Relaxed structures: Sr2RhNi3Sb4

In Sr2RhNi3Sb4, one Ni atom in 9 (4-fold site) was replaced by Co, Cu or Pd. All runs used one cell of 30 atoms, in which the atoms and the lattice relaxed.

Sr2RhNi3Sb4 (C222), relaxed in r2SCAN (doubtful: the k-mesh, or the interpolation on it, may be too coarse):
{"group": "C222", "cell": {"a": 6.39, "b": 6.447, "c": 10.208}, "sites": [["Ni", "2a", 0, 0, 0], ["Ni", "4k", 0.25, 0.25, 0.3799], ["Rh", "2b", 0, 0.5, 0], ["Sb", "2c", 0, 0.5, 0.5], ["Sb", "2d", 0, 0, 0.5], ["Sb", "4k", 0.25, 0.25, 0.128], ["Sr", "4k", 0.25, 0.25, 0.7545]]}

Sr2RhNi3Sb4 (C222), relaxed in PBEsol (doubtful: the k-mesh, or the interpolation on it, may be too coarse):
{"group": "C222", "cell": {"a": 6.334, "b": 6.383, "c": 10.132}, "sites": [["Ni", "2a", 0, 0, 0], ["Ni", "4k", 0.25, 0.25, 0.3787], ["Rh", "2b", 0, 0.5, 0], ["Sb", "2c", 0, 0.5, 0.5], ["Sb", "2d", 0, 0, 0.5], ["Sb", "4k", 0.25, 0.25, 0.129], ["Sr", "4k", 0.25, 0.25, 0.7545]]}

Sr2RhNi3Sb4 (C222), relaxed in HSE06 (doubtful: the k-mesh, or the interpolation on it, may be too coarse):
{"group": "C222", "cell": {"a": 6.393, "b": 6.423, "c": 10.159}, "sites": [["Ni", "2a", 0, 0, 0], ["Ni", "4k", 0.25, 0.25, 0.3798], ["Rh", "2b", 0, 0.5, 0], ["Sb", "2c", 0, 0.5, 0.5], ["Sb", "2d", 0, 0, 0.5], ["Sb", "4k", 0.25, 0.25, 0.1242], ["Sr", "4k", 0.25, 0.25, 0.7543]]}

Co substituting for Ni (4-fold site) in Sr2RhNi3Sb4 (C222), 1 in 9, spin-polarized, relaxed in r2SCAN (doubtful: the k-mesh, or the interpolation on it, may be too coarse):
{"group": "C222", "cell": {"a": 6.435, "b": 19.165, "c": 10.243}, "sites": [["Co", "2a", 0, 0, 0], ["Ni", "4g", 0, 0.3308, 0], ["Ni", "4k", 0.25, 0.25, 0.3802], ["Ni", "8l", 0.2496, 0.4165, 0.6198], ["Rh", "2b", 0, 0.5, 0], ["Rh", "4g", 0, 0.1678, 0], ["Sb", "2c", 0, 0.5, 0.5], ["Sb", "2d", 0, 0, 0.5], ["Sb", "4h", 0, 0.1666, 0.5], ["Sb", "4h", 0, 0.3334, 0.5], ["Sb", "4k", 0.25, 0.25, 0.1299], ["Sb", "8l", 0.2491, 0.416, 0.8713], ["Sr", "4k", 0.25, 0.25, 0.7538], ["Sr", "8l", 0.2497, 0.083, 0.2454]]}

Co substituting for Ni (4-fold site) in Sr2RhNi3Sb4 (C222), 1 in 9, spin-polarized, relaxed in PBEsol (doubtful: the k-mesh, or the interpolation on it, may be too coarse):
{"group": "C222", "cell": {"a": 6.357, "b": 18.979, "c": 10.172}, "sites": [["Co", "2a", 0, 0, 0], ["Ni", "4g", 0, 0.3328, 0], ["Ni", "4k", 0.25, 0.25, 0.3774], ["Ni", "8l", 0.2499, 0.0834, 0.6211], ["Rh", "2b", 0, 0.5, 0], ["Rh", "4g", 0, 0.1654, 0], ["Sb", "2c", 0, 0.5, 0.5], ["Sb", "2d", 0, 0, 0.5], ["Sb", "4h", 0, 0.1668, 0.5], ["Sb", "4h", 0, 0.3332, 0.5], ["Sb", "4k", 0.25, 0.25, 0.1284], ["Sb", "8l", 0.2494, 0.0827, 0.8698], ["Sr", "4k", 0.25, 0.25, 0.7551], ["Sr", "8l", 0.2495, 0.4166, 0.2463]]}

Co substituting for Ni (4-fold site) in Sr2RhNi3Sb4 (C222), 1 in 9, spin-polarized, relaxed in HSE06 (doubtful):
{"group": "C222", "cell": {"a": 6.467, "b": 19.292, "c": 10.161}, "sites": [["Co", "2a", 0, 0, 0], ["Ni", "4g", 0, 0.3284, 0], ["Ni", "4k", 0.25, 0.25, 0.3821], ["Ni", "8l", 0.2494, 0.4163, 0.6184], ["Rh", "2b", 0, 0.5, 0], ["Rh", "4g", 0, 0.1687, 0], ["Sb", "2c", 0, 0.5, 0.5], ["Sb", "2d", 0, 0, 0.5], ["Sb", "4h", 0, 0.1668, 0.5], ["Sb", "4h", 0, 0.3329, 0.5], ["Sb", "4k", 0.25, 0.25, 0.1269], ["Sb", "8l", 0.2437, 0.414, 0.8755], ["Sr", "4k", 0.25, 0.25, 0.753], ["Sr", "8l", 0.2488, 0.0829, 0.2459]]}

Cu substituting for Ni (4-fold site) in Sr2RhNi3Sb4 (C222), 1 in 9, relaxed in r2SCAN (doubtful: the k-mesh, or the interpolation on it, may be too coarse):
{"group": "C222", "cell": {"a": 6.44, "b": 19.268, "c": 10.218}, "sites": [["Cu", "2a", 0, 0, 0], ["Ni", "4g", 0, 0.331, 0], ["Ni", "4k", 0.25, 0.25, 0.3813], ["Ni", "8l", 0.2494, 0.4165, 0.6195], ["Rh", "2b", 0, 0.5, 0], ["Rh", "4g", 0, 0.1688, 0], ["Sb", "2c", 0, 0.5, 0.5], ["Sb", "2d", 0, 0, 0.5], ["Sb", "4h", 0, 0.1665, 0.5], ["Sb", "4h", 0, 0.3333, 0.5], ["Sb", "4k", 0.25, 0.25, 0.1302], ["Sb", "8l", 0.2443, 0.4141, 0.871], ["Sr", "4k", 0.25, 0.25, 0.7532], ["Sr", "8l", 0.248, 0.0828, 0.245]]}

Cu substituting for Ni (4-fold site) in Sr2RhNi3Sb4 (C222), 1 in 9, relaxed in PBEsol (doubtful: the k-mesh, or the interpolation on it, may be too coarse):
{"group": "C222", "cell": {"a": 6.381, "b": 19.073, "c": 10.148}, "sites": [["Cu", "2a", 0, 0, 0], ["Ni", "4g", 0, 0.3312, 0], ["Ni", "4k", 0.25, 0.25, 0.3801], ["Ni", "8l", 0.2497, 0.4166, 0.6208], ["Rh", "2b", 0, 0.5, 0], ["Rh", "4g", 0, 0.1686, 0], ["Sb", "2c", 0, 0.5, 0.5], ["Sb", "2d", 0, 0, 0.5], ["Sb", "4h", 0, 0.1665, 0.5], ["Sb", "4h", 0, 0.3334, 0.5], ["Sb", "4k", 0.25, 0.25, 0.1312], ["Sb", "8l", 0.2446, 0.4142, 0.87], ["Sr", "4k", 0.25, 0.25, 0.7532], ["Sr", "8l", 0.2482, 0.0829, 0.245]]}

Cu substituting for Ni (4-fold site) in Sr2RhNi3Sb4 (C222), 1 in 9, relaxed in HSE06 (doubtful: the k-mesh, or the interpolation on it, may be too coarse):
{"group": "C222", "cell": {"a": 6.422, "b": 19.242, "c": 10.189}, "sites": [["Cu", "2a", 0, 0, 0], ["Ni", "4g", 0, 0.3299, 0], ["Ni", "4k", 0.25, 0.25, 0.3814], ["Ni", "8l", 0.2492, 0.4164, 0.6196], ["Rh", "2b", 0, 0.5, 0], ["Rh", "4g", 0, 0.169, 0], ["Sb", "2c", 0, 0.5, 0.5], ["Sb", "2d", 0, 0, 0.5], ["Sb", "4h", 0, 0.1665, 0.5], ["Sb", "4h", 0, 0.3333, 0.5], ["Sb", "4k", 0.25, 0.25, 0.1276], ["Sb", "8l", 0.2424, 0.4135, 0.8739], ["Sr", "4k", 0.25, 0.25, 0.7529], ["Sr", "8l", 0.2473, 0.0827, 0.2454]]}

Pd substituting for Ni (4-fold site) in Sr2RhNi3Sb4 (C222), 1 in 9, relaxed in r2SCAN (doubtful: the k-mesh, or the interpolation on it, may be too coarse):
{"group": "C222", "cell": {"a": 6.464, "b": 19.243, "c": 10.214}, "sites": [["Ni", "4g", 0, 0.3286, 0], ["Ni", "4k", 0.25, 0.25, 0.3805], ["Ni", "8l", 0.2497, 0.4165, 0.619], ["Pd", "2a", 0, 0, 0], ["Rh", "2b", 0, 0.5, 0], ["Rh", "4g", 0, 0.1643, 0], ["Sb", "2c", 0, 0.5, 0.5], ["Sb", "2d", 0, 0, 0.5], ["Sb", "4h", 0, 0.1669, 0.5], ["Sb", "4h", 0, 0.3333, 0.5], ["Sb", "4k", 0.25, 0.25, 0.1285], ["Sb", "8l", 0.235, 0.4128, 0.8695], ["Sr", "4k", 0.25, 0.25, 0.7528], ["Sr", "8l", 0.2452, 0.0833, 0.2459]]}

Pd substituting for Ni (4-fold site) in Sr2RhNi3Sb4 (C222), 1 in 9, relaxed in PBEsol (doubtful: the k-mesh, or the interpolation on it, may be too coarse):
{"group": "C222", "cell": {"a": 6.398, "b": 19.069, "c": 10.142}, "sites": [["Ni", "4g", 0, 0.3286, 0], ["Ni", "4k", 0.25, 0.25, 0.3793], ["Ni", "8l", 0.2499, 0.4165, 0.6202], ["Pd", "2a", 0, 0, 0], ["Rh", "2b", 0, 0.5, 0], ["Rh", "4g", 0, 0.1644, 0], ["Sb", "2c", 0, 0.5, 0.5], ["Sb", "2d", 0, 0, 0.5], ["Sb", "4h", 0, 0.1669, 0.5], ["Sb", "4h", 0, 0.3333, 0.5], ["Sb", "4k", 0.25, 0.25, 0.1295], ["Sb", "8l", 0.2351, 0.4128, 0.8686], ["Sr", "4k", 0.25, 0.25, 0.7528], ["Sr", "8l", 0.2453, 0.0833, 0.2461]]}

Pd substituting for Ni (4-fold site) in Sr2RhNi3Sb4 (C222), 1 in 9, relaxed in HSE06 (doubtful: the k-mesh, or the interpolation on it, may be too coarse):
{"group": "C222", "cell": {"a": 6.446, "b": 19.228, "c": 10.171}, "sites": [["Ni", "4g", 0, 0.3298, 0], ["Ni", "4k", 0.25, 0.25, 0.3798], ["Ni", "8l", 0.2499, 0.4164, 0.6183], ["Pd", "2a", 0, 0, 0], ["Rh", "2b", 0, 0.5, 0], ["Rh", "4g", 0, 0.1628, 0], ["Sb", "2c", 0, 0.5, 0.5], ["Sb", "2d", 0, 0, 0.5], ["Sb", "4h", 0, 0.1671, 0.5], ["Sb", "4h", 0, 0.3331, 0.5], ["Sb", "4k", 0.25, 0.25, 0.1233], ["Sb", "8l", 0.2346, 0.4134, 0.8721], ["Sr", "4k", 0.25, 0.25, 0.7536], ["Sr", "8l", 0.2457, 0.0836, 0.2466]]}
